Crystal record: Hf3MoSi2 (Cmmm)

This crystal was built from Ti3MoSi2 (Cmmm; itself made from TiSi by substitution) by replacing Ti by Hf.

Method
Structure relaxed by r2SCAN in our DFT code. Relaxed separately: the hybrid HSE06 (our DFT code), PBEsol (our DFT code) and the machine-learned potential PET-OMAD-S.

Computing times, on virtual CPUs of a shared AMD EPYC server
Method | k-points | One run
r2SCAN (our DFT code) | 10×10×11 | 1.8 min on 1 CPU
PBEsol (our DFT code) | 10×10×11 | 86 s on 1 CPU
mBEEF (VASP) | 10×10×11 | not given
r2SCAN+SOC (our DFT code) | 10×10×11 | 4.1 min on 6 CPUs
HSE06 (our DFT code) | 8×8×9 | 43 s on 8 CPUs
PET-OMAD-S | n/a | under 1 s on 1 CPU
One run is the wall time to compute the 6-atom cell from scratch, at fixed geometry with those k-points, plus any analysis of its bands, orbitals and charges, which differs between methods.

HSE06 tends to make a metal's bands too wide and its moments too large, so a GGA is often nearer to measurement. The density of states is a broadened average over interpolated bands, and can be 20% or more from the value at the Fermi level itself.

Structure
Orthorhombic, Cmmm (No. 65), with a = 4.408 Å, b = 12.975 Å, c = 3.653 Å
Si 4j (0, 0.3456, 1/2)
Hf 2b (0, 1/2, 0), 4i (0, 0.1731, 0)
Mo 2d (0, 0, 1/2)

Properties
Property | r2SCAN | HSE06 | PBEsol | PET-OMAD-S
Formation energy (eV/atom) | −0.480 | −0.487 | −0.516 | −0.513
Volume per atom (Å³) | 17.41 | 17.46 | 17.05 | 17.17
Bulk modulus (GPa) | n/a | n/a | 160 | 150
Density of states at E_F (states/eV per atom) | 0.64 | 0.55 | 0.66 | n/a
Shear modulus (GPa) | n/a | n/a | 66 | 56
Debye temperature from elasticity (K) | n/a | n/a | 315 | 291
Highest phonon at Γ (cm⁻¹) | 335 | 339 | 335 | 336

It has no band gap in r2SCAN, and the states at the Fermi level are mainly Hf d. It has none in HSE06 either.

Stability
At 0 K, r2SCAN finds no imaginary vibration at the zone centre.